Relaxed structures: SbOCl

In SbOCl, every Sb atom was replaced by P, As or Bi. Each began in the structure of SbOCl, and the atoms and the lattice relaxed within its symmetry.

SbOCl (P4/nmm), relaxed in r2SCAN+D4 (VASP):
{"group": "P4/nmm", "origin": 2, "cell": {"a": 3.755, "c": 7.533}, "sites": [["Cl", "2c", 0.25, 0.25, 0.3395], ["O", "2a", 0.25, 0.75, 0], ["Sb", "2c", 0.25, 0.25, 0.8382]]}

SbOCl (P4/nmm), relaxed in SCAN+rVV10 (VASP):
{"group": "P4/nmm", "origin": 2, "cell": {"a": 3.753, "c": 7.482}, "sites": [["Cl", "2c", 0.25, 0.25, 0.3432], ["O", "2a", 0.25, 0.75, 0], ["Sb", "2c", 0.25, 0.25, 0.8367]]}

SbOCl (P4/nmm), relaxed in BLYP+D3 (SIESTA):
{"group": "P4/nmm", "origin": 2, "cell": {"a": 3.885, "c": 7.719}, "sites": [["Cl", "2c", 0.25, 0.25, 0.3446], ["O", "2a", 0.25, 0.75, 0], ["Sb", "2c", 0.25, 0.25, 0.835]]}

POCl (P4/nmm), unstable to distortion according to a learned potential, relaxed in rev-vdW-DF2 (VASP):
{"group": "P4/nmm", "origin": 2, "cell": {"a": 3.399, "c": 7.529}, "sites": [["Cl", "2c", 0.25, 0.25, 0.3254], ["O", "2a", 0.25, 0.75, 0], ["P", "2c", 0.25, 0.25, 0.8583]]}

POCl (P4/nmm), unstable to distortion according to a learned potential, relaxed in r2SCAN+D3(BJ) (VASP):
{"group": "P4/nmm", "origin": 2, "cell": {"a": 3.377, "c": 7.557}, "sites": [["Cl", "2c", 0.25, 0.25, 0.3224], ["O", "2a", 0.25, 0.75, 0], ["P", "2c", 0.25, 0.25, 0.8602]]}

POCl (P4/nmm), unstable to distortion according to a learned potential, relaxed in r2SCAN+D4 (VASP):
{"group": "P4/nmm", "origin": 2, "cell": {"a": 3.379, "c": 7.6}, "sites": [["Cl", "2c", 0.25, 0.25, 0.3209], ["O", "2a", 0.25, 0.75, 0], ["P", "2c", 0.25, 0.25, 0.861]]}

POCl (P4/nmm), unstable to distortion according to a learned potential, relaxed in SCAN+rVV10 (VASP):
{"group": "P4/nmm", "origin": 2, "cell": {"a": 3.378, "c": 7.602}, "sites": [["Cl", "2c", 0.25, 0.25, 0.3201], ["O", "2a", 0.25, 0.75, 0], ["P", "2c", 0.25, 0.25, 0.8613]]}

POCl (P4/nmm), unstable to distortion according to a learned potential, relaxed in BLYP+D3 (SIESTA):
{"group": "P4/nmm", "origin": 2, "cell": {"a": 3.486, "c": 7.769}, "sites": [["Cl", "2c", 0.25, 0.25, 0.3274], ["O", "2a", 0.25, 0.75, 0], ["P", "2c", 0.25, 0.25, 0.8575]]}

AsOCl (P4/nmm), unstable to distortion according to a learned potential, relaxed in rev-vdW-DF2 (VASP) (doubtful: two programs disagree under rev-vdW-DF2):
{"group": "P4/nmm", "origin": 2, "cell": {"a": 3.546, "c": 7.55}, "sites": [["As", "2c", 0.25, 0.25, 0.849], ["Cl", "2c", 0.25, 0.25, 0.3328], ["O", "2a", 0.25, 0.75, 0]]}

AsOCl (P4/nmm), unstable to distortion according to a learned potential, relaxed in r2SCAN+D3(BJ) (VASP) (doubtful: two programs disagree under rev-vdW-DF2):
{"group": "P4/nmm", "origin": 2, "cell": {"a": 3.515, "c": 7.571}, "sites": [["As", "2c", 0.25, 0.25, 0.8514], ["Cl", "2c", 0.25, 0.25, 0.3297], ["O", "2a", 0.25, 0.75, 0]]}

AsOCl (P4/nmm), unstable to distortion according to a learned potential, relaxed in r2SCAN+D4 (VASP):
{"group": "P4/nmm", "origin": 2, "cell": {"a": 3.516, "c": 7.619}, "sites": [["As", "2c", 0.25, 0.25, 0.8524], ["Cl", "2c", 0.25, 0.25, 0.3281], ["O", "2a", 0.25, 0.75, 0]]}

AsOCl (P4/nmm), unstable to distortion according to a learned potential, relaxed in SCAN+rVV10 (VASP):
{"group": "P4/nmm", "origin": 2, "cell": {"a": 3.516, "c": 7.596}, "sites": [["As", "2c", 0.25, 0.25, 0.8514], ["Cl", "2c", 0.25, 0.25, 0.3292], ["O", "2a", 0.25, 0.75, 0]]}

AsOCl (P4/nmm), unstable to distortion according to a learned potential, relaxed in BLYP+D3 (SIESTA):
{"group": "P4/nmm", "origin": 2, "cell": {"a": 3.642, "c": 7.757}, "sites": [["As", "2c", 0.25, 0.25, 0.848], ["Cl", "2c", 0.25, 0.25, 0.3354], ["O", "2a", 0.25, 0.75, 0]]}

BiOCl (P4/nmm), relaxed in HSE06+D3 (VASP):
{"group": "P4/nmm", "origin": 2, "cell": {"a": 3.867, "c": 7.54}, "sites": [["Bi", "2c", 0.25, 0.25, 0.8336], ["Cl", "2c", 0.25, 0.25, 0.3452], ["O", "2a", 0.25, 0.75, 0]]}

BiOCl (P4/nmm), relaxed in rev-vdW-DF2 (VASP):
{"group": "P4/nmm", "origin": 2, "cell": {"a": 3.913, "c": 7.364}, "sites": [["Bi", "2c", 0.25, 0.25, 0.8276], ["Cl", "2c", 0.25, 0.25, 0.3532], ["O", "2a", 0.25, 0.75, 0]]}

BiOCl (P4/nmm), relaxed in r2SCAN+D4 (VASP):
{"group": "P4/nmm", "origin": 2, "cell": {"a": 3.893, "c": 7.407}, "sites": [["Bi", "2c", 0.25, 0.25, 0.8301], ["Cl", "2c", 0.25, 0.25, 0.3501], ["O", "2a", 0.25, 0.75, 0]]}

BiOCl (P4/nmm), relaxed in SCAN+rVV10 (VASP):
{"group": "P4/nmm", "origin": 2, "cell": {"a": 3.886, "c": 7.367}, "sites": [["Bi", "2c", 0.25, 0.25, 0.8284], ["Cl", "2c", 0.25, 0.25, 0.352], ["O", "2a", 0.25, 0.75, 0]]}

BiOCl (P4/nmm), relaxed in BLYP+D3 (SIESTA):
{"group": "P4/nmm", "origin": 2, "cell": {"a": 4.015, "c": 7.559}, "sites": [["Bi", "2c", 0.25, 0.25, 0.8276], ["Cl", "2c", 0.25, 0.25, 0.3534], ["O", "2a", 0.25, 0.75, 0]]}

AsOCl (P4/nmm), held on the lattice of SbOCl, relaxed in HSE06+D3 (VASP):
{"group": "P4/nmm", "origin": 2, "cell": {"a": 3.735, "c": 7.722}, "sites": [["As", "2c", 0.25, 0.25, 0.8662], ["Cl", "2c", 0.25, 0.25, 0.307], ["O", "2a", 0.25, 0.75, 0]]}

AsOCl (P4/nmm), held on the lattice of SbOCl, relaxed in rev-vdW-DF2 (VASP):
{"group": "P4/nmm", "origin": 2, "cell": {"a": 3.783, "c": 7.469}, "sites": [["As", "2c", 0.25, 0.25, 0.8577], ["Cl", "2c", 0.25, 0.25, 0.3222], ["O", "2a", 0.25, 0.75, 0]]}

AsOCl (P4/nmm), held on the lattice of SbOCl, relaxed in r2SCAN+D3(BJ) (VASP):
{"group": "P4/nmm", "origin": 2, "cell": {"a": 3.752, "c": 7.487}, "sites": [["As", "2c", 0.25, 0.25, 0.8601], ["Cl", "2c", 0.25, 0.25, 0.3192], ["O", "2a", 0.25, 0.75, 0]]}

AsOCl (P4/nmm), held on the lattice of SbOCl, relaxed in r2SCAN+D4 (VASP):
{"group": "P4/nmm", "origin": 2, "cell": {"a": 3.754, "c": 7.533}, "sites": [["As", "2c", 0.25, 0.25, 0.8612], ["Cl", "2c", 0.25, 0.25, 0.3172], ["O", "2a", 0.25, 0.75, 0]]}

AsOCl (P4/nmm), held on the lattice of SbOCl, relaxed in SCAN+rVV10 (VASP):
{"group": "P4/nmm", "origin": 2, "cell": {"a": 3.754, "c": 7.478}, "sites": [["As", "2c", 0.25, 0.25, 0.8593], ["Cl", "2c", 0.25, 0.25, 0.3207], ["O", "2a", 0.25, 0.75, 0]]}

AsOCl (P4/nmm), held on the lattice of SbOCl, relaxed in BLYP+D3 (SIESTA):
{"group": "P4/nmm", "origin": 2, "cell": {"a": 3.884, "c": 7.719}, "sites": [["As", "2c", 0.25, 0.25, 0.8562], ["Cl", "2c", 0.25, 0.25, 0.3283], ["O", "2a", 0.25, 0.75, 0]]}
